Computed properties of WSn3STe7 (Pm)

This crystal was modelled from WMo3STe7 (Pm; itself made from MoTe2 by substitution) by replacing Mo by Sn.

The geometry is from r2SCAN+rVV10 (VASP, 450 eV cutoff) under symmetry constraints. Single-point runs followed with LDA (GPAW). Values from rev-vdW-DF2 (VASP) follow a separate relaxation.

Computing times, on virtual CPUs of a shared Intel Xeon server
Method | k-points | One run
r2SCAN+rVV10 (VASP) | 5×9×2 | not given
rev-vdW-DF2 (VASP) | 5×9×2 | not given
LDA (GPAW) | 5×9×2 | 5.6 min on 2 CPUs
r2SCAN (VASP) | 5×9×2 | not given
One run is the wall time to compute the 12-atom cell from scratch, at fixed geometry with those k-points, plus any analysis of its bands, orbitals and charges, which differs between methods.

The cell's proportions changed by 39% as it relaxed. A machine-learned potential finds that this structure, once disturbed, distorts and gains at least 13 meV per atom. The formation energy's elemental references include the S8 molecule. The density of states is a broadened average over interpolated bands, and can be 20% or more from the value at the Fermi level itself.

Formation energy (eV/atom): r2SCAN+rVV10 gives −0.124, rev-vdW-DF2 gives −0.097
Volume per atom (Å³): r2SCAN+rVV10 gives 30.44, rev-vdW-DF2 gives 29.59
Density of states within 0.4 eV of E_F (states/eV per atom): r2SCAN+rVV10 gives 0.44, rev-vdW-DF2 gives 0.56, LDA gives 0.54

It has no band gap in r2SCAN+rVV10, and the states at the Fermi level are mainly Te p and W d.

The crystal is monoclinic (Pm). Its primitive cell in POSCAR format:
WSn3STe7
1.0
0 -0.7105 7.2114
3.9586 0 0
0 12.9204 -1.2669
S Sn Te W
1 3 7 1
Direct
0.5756 0 0.1121
0.7463 0.5 0.9985
0.7461 0 0.4973
0.2475 0.5 0.49
0.3555 0.5 0.8846
0.9169 0 0.8835
0.1425 0.5 0.1372
0.4618 0 0.6326
0.5337 0.5 0.3546
0.9711 0.5 0.6321
0.0223 0 0.3526
0.2806 0 0.0249